YZnSb (P63/mmc)

This crystal was modelled from YZnSn (P63/mmc) by replacing Sn by Sb.

Method
Our DFT code relaxed the cell in r2SCAN, with our DFT code's soft PAW datasets, plane waves to 500 eV, Gaussian smearing of 0.1 eV. That geometry also served for the hybrid HSE06 (our DFT code). A copy was also relaxed with PBEsol (our DFT code) and the machine-learned potential PET-OMAD-S.

Computing times, on virtual CPUs of a shared AMD EPYC server
Method | k-points | One run
r2SCAN (our DFT code) | 8×8×2 | 56 s on 1 CPU
r2SCAN (VASP) | 8×8×2 | not given
PBEsol (our DFT code) | 8×8×2 | 29 s on 1 CPU
TM (VASP) | 8×8×2 | not given
r2SCAN+SOC (our DFT code) | 8×8×2 | 84 s on 2 CPUs
HISS (our DFT code) | 8×8×2 | 53 s on 8 CPUs
HSE06 (our DFT code) | 8×8×2 | 51 s on 8 CPUs
PET-OMAD-S | n/a | under 1 s on 1 CPU
One run is the wall time to compute the 12-atom cell from scratch, at fixed geometry with those k-points, plus any analysis of its bands, orbitals and charges, which differs between methods.

A machine-learned potential finds that this structure, once disturbed, distorts and gains at least 12 meV per atom. HSE06 tends to make a metal's bands too wide and its moments too large, so a GGA is often nearer to measurement. The density of states is a broadened average over interpolated bands, and can be 20% or more from the value at the Fermi level itself.

Properties
Property | r2SCAN | HSE06 | PBEsol | PET-OMAD-S
Formation energy (eV/atom) | −0.653 | n/a | −0.601 | −0.616
Volume per atom (Å³) | 23.12 | n/a | 22.34 | 22.38
Bulk modulus (GPa) | n/a | n/a | 68 | 64
Density of states within 0.4 eV of E_F (states/eV per atom) | 0.53 | 0.47 | 0.52 | n/a
Highest phonon at Γ (cm⁻¹) | n/a | n/a | 186 | 183

It has no band gap in r2SCAN. It has none in HISS or HSE06 either.

Stability
At 0 K, PET-OMAD-S finds no imaginary vibration in a supercell of 48 atoms.

Structure
data_YZnSb
_symmetry_space_group_name_H-M 'P63/mmc'
_symmetry_Int_Tables_number 194
_cell_length_a 4.531
_cell_length_b 4.531
_cell_length_c 15.606
_cell_angle_alpha 90
_cell_angle_beta 90
_cell_angle_gamma 120
loop_
_atom_site_label
_atom_site_fract_x
_atom_site_fract_y
_atom_site_fract_z
Zn1 0.3333 0.6667 0.1565
Y1 0 0 0
Y2 0 0 0.25
Sb1 0.6667 0.3333 0.1172